Relaxed structures: MgCdZn2Se4

In MgCdZn2Se4, one Se atom in 16 was replaced by P, S or Br. All runs used one cell of 32 atoms, in which the atoms and the lattice relaxed.

MgCdZn2Se4 (I-42m), relaxed in r2SCAN+D4:
{"group": "I-42m", "cell": {"a": 5.802, "c": 11.771}, "sites": [["Cd", "2b", 0, 0, 0.5], ["Mg", "2a", 0, 0, 0], ["Se", "8i", 0.2437, 0.2437, 0.1342], ["Zn", "4d", 0, 0.5, 0.25]]}

P substituting for Se in MgCdZn2Se4 (I-42m), 1 in 16, relaxed in r2SCAN:
32
Lattice="-5.787 -5.787 0 -5.7584 5.7584 0.0026 0.0168 5.7702 -11.9341" pbc="T T T"
Cd -8.754 2.967 -11.877
Mg -5.767 5.767 -11.922
Cd -8.615 8.615 -11.91
Se -7.173 1.386 -10.35
Se -4.35 4.35 -10.332
P -10.14 4.353 -10.29
Se -7.156 7.156 -10.29
Zn -5.763 2.866 -8.952
Zn -8.723 5.675 -9.004
Zn -2.866 5.763 -8.952
Zn -5.675 8.723 -9.004
Se -4.281 1.469 -7.57
Se -7.238 4.276 -7.571
Se -1.469 4.281 -7.57
Se -4.276 7.238 -7.571
Cd -5.776 -0.011 -5.986
Mg -8.646 2.859 -5.969
Mg -2.877 2.877 -5.962
Cd -5.752 5.752 -5.972
Se -4.3 -1.487 -4.372
Se -7.242 1.455 -4.362
Se -1.469 1.469 -4.363
Se -4.28 4.28 -4.354
Zn -5.778 -2.9 -2.985
Zn -8.645 -0.028 -2.977
Zn -2.887 -0.009 -2.985
Zn -5.759 2.858 -2.977
Se -7.185 -1.441 -1.584
Se -10.12 1.39 -1.605
Se -4.346 1.398 -1.584
Se -7.177 4.333 -1.605
Mg -5.715 5.715 -0.03

P substituting for Se in MgCdZn2Se4 (I-42m), 1 in 16, relaxed in PBEsol:
32
Lattice="-5.7502 -5.7502 0 -5.7185 5.7185 0.003 0.0188 5.7313 -11.8916" pbc="T T T"
Mg -5.729 5.729 -11.879
Cd -8.555 8.555 -11.866
Cd -8.696 2.946 -11.835
Se -7.133 1.382 -10.314
Se -4.313 4.313 -10.292
P -10.06 4.31 -10.246
Se -7.114 7.114 -10.244
Zn -8.661 5.637 -8.972
Zn -5.637 8.661 -8.972
Zn -5.726 2.843 -8.924
Zn -2.843 5.726 -8.924
Se -4.258 1.45 -7.548
Se -7.181 4.255 -7.55
Se -1.45 4.258 -7.548
Se -4.255 7.181 -7.55
Cd -5.738 -0.012 -5.966
Mg -8.588 2.838 -5.952
Mg -2.859 2.859 -5.941
Cd -5.711 5.711 -5.95
Se -4.279 -1.471 -4.353
Se -7.186 1.436 -4.343
Se -1.451 1.451 -4.343
Se -4.258 4.258 -4.33
Zn -5.739 -2.882 -2.976
Zn -8.587 -0.029 -2.964
Zn -2.868 -0.011 -2.976
Zn -5.721 2.837 -2.964
Se -7.145 -1.442 -1.582
Se -10.045 1.386 -1.6
Se -4.308 1.395 -1.582
Se -7.136 4.295 -1.6
Mg -5.667 5.667 -0.023

P substituting for Se in MgCdZn2Se4 (I-42m), 1 in 16, relaxed in r2SCAN+D4:
32
Lattice="-5.7638 -5.7638 0 -5.734 5.734 0.0025 0.0173 5.7464 -11.8996" pbc="T T T"
Mg -5.743 5.743 -11.887
Cd -8.578 8.578 -11.875
Cd -8.717 2.953 -11.841
Se -7.142 1.378 -10.322
P -10.1 4.336 -10.26
Se -4.333 4.332 -10.303
Se -7.125 7.125 -10.258
Zn -8.685 5.651 -8.978
Zn -5.651 8.685 -8.978
Zn -5.739 2.854 -8.928
Zn -2.854 5.739 -8.928
Se -4.261 1.464 -7.548
Se -7.209 4.257 -7.549
Se -1.464 4.261 -7.548
Se -4.257 7.209 -7.549
Cd -5.752 -0.012 -5.97
Mg -8.61 2.847 -5.952
Cd -5.728 5.728 -5.955
Mg -2.865 2.865 -5.945
Se -4.282 -1.481 -4.36
Se -7.212 1.448 -4.35
Se -1.463 1.463 -4.35
Se -4.261 4.261 -4.34
Zn -5.754 -2.888 -2.977
Zn -8.609 -0.029 -2.968
Zn -2.876 -0.01 -2.977
Zn -5.735 2.845 -2.968
Se -7.155 -1.436 -1.578
Se -10.078 1.383 -1.6
Se -4.328 1.391 -1.578
Se -7.147 4.315 -1.6
Mg -5.69 5.69 -0.031

S substituting for Se in MgCdZn2Se4 (I-42m), 1 in 16, relaxed in r2SCAN:
32
Lattice="-5.8047 -5.8047 0 -5.8121 5.8121 0.0014 -0.0022 5.807 -11.7704" pbc="T T T"
Cd -8.75 2.945 -11.715
Mg -11.567 5.762 -11.7
Se -7.223 1.418 -10.201
S -10.2 4.395 -10.183
Se -4.394 4.394 -10.193
Se -7.229 7.229 -10.187
Zn -8.764 5.768 -8.88
Zn -5.768 8.764 -8.88
Zn -5.813 2.903 -8.828
Zn -2.903 5.813 -8.828
Se -4.321 1.469 -7.484
Se -7.32 4.323 -7.485
Se -1.469 4.321 -7.484
Se -4.323 7.32 -7.485
Cd -5.802 -0.003 -5.872
Mg -8.72 2.916 -5.876
Mg -2.897 2.897 -5.912
Cd -5.824 5.824 -5.914
Se -4.318 -1.487 -4.273
Se -7.298 1.493 -4.303
Se -1.49 1.49 -4.308
Se -4.325 4.325 -4.338
Zn -5.817 -2.913 -2.916
Zn -8.721 0 -2.947
Zn -2.892 0.012 -2.916
Zn -5.805 2.917 -2.947
Se -7.245 -1.415 -1.563
Se -10.209 1.398 -1.558
Se -4.389 1.44 -1.563
Se -7.202 4.404 -1.558
Mg -5.813 0.008 -0.001
Cd -8.712 2.907 -0.005

S substituting for Se in MgCdZn2Se4 (I-42m), 1 in 16, relaxed in PBEsol:
32
Lattice="-5.7681 -5.7681 0 -5.7765 5.7765 0.0002 -0.004 5.7721 -11.7245" pbc="T T T"
Cd -8.698 2.93 -11.671
Mg -11.493 5.725 -11.652
Se -7.187 1.419 -10.159
S -10.127 4.359 -10.139
Se -4.36 4.36 -10.15
Se -7.193 7.193 -10.143
Zn -5.778 2.886 -8.794
Zn -8.71 5.731 -8.848
Zn -2.886 5.778 -8.794
Zn -5.731 8.71 -8.848
Se -4.302 1.451 -7.461
Se -7.268 4.305 -7.46
Se -1.451 4.302 -7.461
Se -4.305 7.268 -7.46
Mg -8.668 2.9 -5.853
Mg -2.88 2.88 -5.891
Cd -5.79 5.79 -5.892
Cd -5.766 -0.002 -5.85
Se -4.3 -1.469 -4.25
Se -7.246 1.478 -4.283
Se -1.475 1.475 -4.287
Se -4.307 4.307 -4.319
Zn -5.782 -2.893 -2.903
Zn -8.669 0.003 -2.937
Zn -2.875 0.014 -2.903
Zn -5.771 2.901 -2.937
Se -7.209 -1.412 -1.562
Se -10.141 1.397 -1.557
Se -4.357 1.441 -1.562
Se -7.165 4.373 -1.557
Mg -5.777 0.009 -0.001
Cd -8.657 2.889 -0.008

S substituting for Se in MgCdZn2Se4 (I-42m), 1 in 16, relaxed in r2SCAN+D4:
32
Lattice="-5.7818 -5.7818 0 -5.7894 5.7894 0.0014 -0.0023 5.7842 -11.7321" pbc="T T T"
Cd -8.716 2.934 -11.676
Mg -11.521 5.739 -11.662
Se -7.194 1.412 -10.169
Se -4.377 4.377 -10.16
Se -7.2 7.2 -10.154
S -10.16 4.378 -10.15
Zn -8.729 5.746 -8.852
Zn -5.746 8.729 -8.852
Zn -5.79 2.892 -8.799
Zn -2.892 5.79 -8.799
Se -4.303 1.463 -7.46
Se -7.293 4.306 -7.461
Se -1.463 4.303 -7.46
Se -4.306 7.293 -7.461
Cd -5.779 -0.003 -5.853
Mg -8.686 2.905 -5.856
Mg -2.886 2.886 -5.893
Cd -5.802 5.802 -5.896
Se -4.3 -1.482 -4.258
Se -7.27 1.488 -4.289
Se -1.485 1.485 -4.294
Se -4.308 4.308 -4.325
Zn -5.794 -2.902 -2.906
Zn -8.687 0 -2.937
Zn -2.88 0.012 -2.906
Zn -5.782 2.906 -2.937
Se -7.216 -1.409 -1.558
Se -10.17 1.391 -1.553
Se -4.373 1.434 -1.558
Se -7.173 4.388 -1.553
Mg -5.79 0.008 -0.001
Cd -8.678 2.896 -0.006

Br substituting for Se in MgCdZn2Se4 (I-42m), 1 in 16, relaxed in r2SCAN:
32
Lattice="-5.8972 -5.8972 0 -5.8543 5.8543 -0.0017 0.0197 5.8775 -11.8648" pbc="T T T"
Se -7.293 1.396 -10.252
Br -10.294 4.397 -10.303
Se -4.43 4.43 -10.273
Se -7.296 7.296 -10.319
Zn -5.852 2.933 -8.915
Zn -2.933 5.852 -8.915
Zn -8.638 6.004 -8.741
Zn -6.004 8.638 -8.741
Se -4.385 1.503 -7.502
Se -7.357 4.335 -7.516
Se -1.503 4.385 -7.502
Se -4.335 7.357 -7.516
Cd -5.873 -0.024 -5.904
Mg -8.809 2.912 -5.928
Mg -2.942 2.942 -5.911
Cd -5.85 5.85 -5.913
Se -4.373 -1.524 -4.335
Se -7.383 1.486 -4.342
Se -1.505 1.505 -4.34
Se -4.361 4.361 -4.322
Zn -5.888 -2.957 -2.991
Zn -8.824 -0.015 -2.989
Zn -2.94 -0.009 -2.991
Zn -5.882 2.927 -2.989
Se -7.302 -1.429 -1.612
Se -10.32 1.4 -1.594
Se -4.468 1.405 -1.612
Se -7.297 4.423 -1.594
Cd -2.779 2.779 -0.174
Mg -0.034 0.034 -0.053
Cd -2.981 -2.916 -0.04
Mg -5.861 -0.036 -0.007

Br substituting for Se in MgCdZn2Se4 (I-42m), 1 in 16, relaxed in PBEsol:
32
Lattice="-5.8558 -5.8558 0 -5.8152 5.8152 -0.0009 0.0194 5.8364 -11.8183" pbc="T T T"
Se -7.254 7.254 -10.279
Se -7.252 1.396 -10.204
Br -10.211 4.355 -10.241
Se -4.391 4.391 -10.227
Zn -5.812 2.915 -8.877
Zn -2.915 5.812 -8.877
Zn -8.593 5.955 -8.721
Zn -5.955 8.593 -8.721
Se -4.367 1.483 -7.478
Se -7.3 4.314 -7.49
Se -1.483 4.367 -7.478
Se -4.314 7.3 -7.49
Cd -5.83 -0.025 -5.878
Mg -8.75 2.894 -5.901
Mg -2.92 2.92 -5.893
Cd -5.814 5.814 -5.895
Se -4.35 -1.506 -4.309
Se -7.324 1.468 -4.32
Se -1.487 1.487 -4.32
Se -4.34 4.34 -4.307
Zn -5.849 -2.939 -2.975
Zn -8.766 -0.015 -2.978
Zn -2.917 -0.007 -2.975
Zn -5.841 2.911 -2.978
Se -7.26 -1.426 -1.611
Se -10.242 1.398 -1.591
Se -4.43 1.405 -1.611
Se -7.254 4.386 -1.591
Cd -2.763 2.763 -0.166
Cd -2.959 -2.896 -0.039
Mg -5.818 -0.038 -0.007
Mg -0.033 0.033 -0.047

Br substituting for Se in MgCdZn2Se4 (I-42m), 1 in 16, relaxed in r2SCAN+D4:
32
Lattice="-5.8732 -5.8732 0 -5.831 5.831 -0.0019 0.0191 5.854 -11.8242" pbc="T T T"
Br -10.252 4.379 -10.261
Se -7.268 7.268 -10.287
Se -7.262 1.389 -10.215
Se -4.414 4.414 -10.237
Zn -5.829 2.922 -8.882
Zn -2.922 5.829 -8.882
Zn -8.609 5.976 -8.719
Zn -5.976 8.609 -8.719
Se -4.367 1.498 -7.477
Se -7.33 4.318 -7.491
Se -1.498 4.367 -7.477
Se -4.318 7.33 -7.491
Cd -5.849 -0.024 -5.884
Mg -8.774 2.901 -5.908
Mg -2.93 2.93 -5.892
Cd -5.827 5.827 -5.896
Se -4.354 -1.519 -4.32
Se -7.355 1.482 -4.327
Se -1.5 1.5 -4.326
Se -4.343 4.343 -4.308
Zn -5.865 -2.945 -2.98
Zn -8.79 -0.015 -2.979
Zn -2.928 -0.008 -2.98
Zn -5.859 2.916 -2.979
Se -7.272 -1.422 -1.606
Se -10.281 1.393 -1.588
Se -4.451 1.399 -1.606
Se -7.266 4.407 -1.588
Cd -2.769 2.769 -0.17
Cd -2.97 -2.904 -0.04
Mg -5.838 -0.036 -0.007
Mg -0.032 0.032 -0.048
